Relaxed structures: Pb2SnO4

Hydrostatic pressure was applied to Pb2SnO4. The atoms and the lattice relaxed at each pressure.

Pb2SnO4 (P42/mbc), at 2 GPa, relaxed in PBE (VASP):
{"group": "P4_2/mbc", "cell": {"a": 8.789, "c": 6.428}, "sites": [["O", "8g", 0.1666, 0.3334, 0.25], ["O", "8h", 0.0959, 0.6262, 0], ["Pb", "8h", 0.1402, 0.1597, 0], ["Sn", "4d", 0, 0.5, 0.25]]}

Pb2SnO4 (P42/mbc), at 4 GPa, relaxed in PBE (VASP):
{"group": "P4_2/mbc", "cell": {"a": 8.68, "c": 6.38}, "sites": [["O", "8g", 0.1679, 0.3321, 0.25], ["O", "8h", 0.0958, 0.6287, 0], ["Pb", "8h", 0.1381, 0.1563, 0], ["Sn", "4d", 0, 0.5, 0.25]]}

Pb2SnO4 (P42/mbc), at 6 GPa, relaxed in PBE (VASP):
{"group": "P4_2/mbc", "cell": {"a": 8.592, "c": 6.336}, "sites": [["O", "8g", 0.169, 0.331, 0.25], ["O", "8h", 0.0957, 0.6309, 0], ["Pb", "8h", 0.1365, 0.1535, 0], ["Sn", "4d", 0, 0.5, 0.25]]}
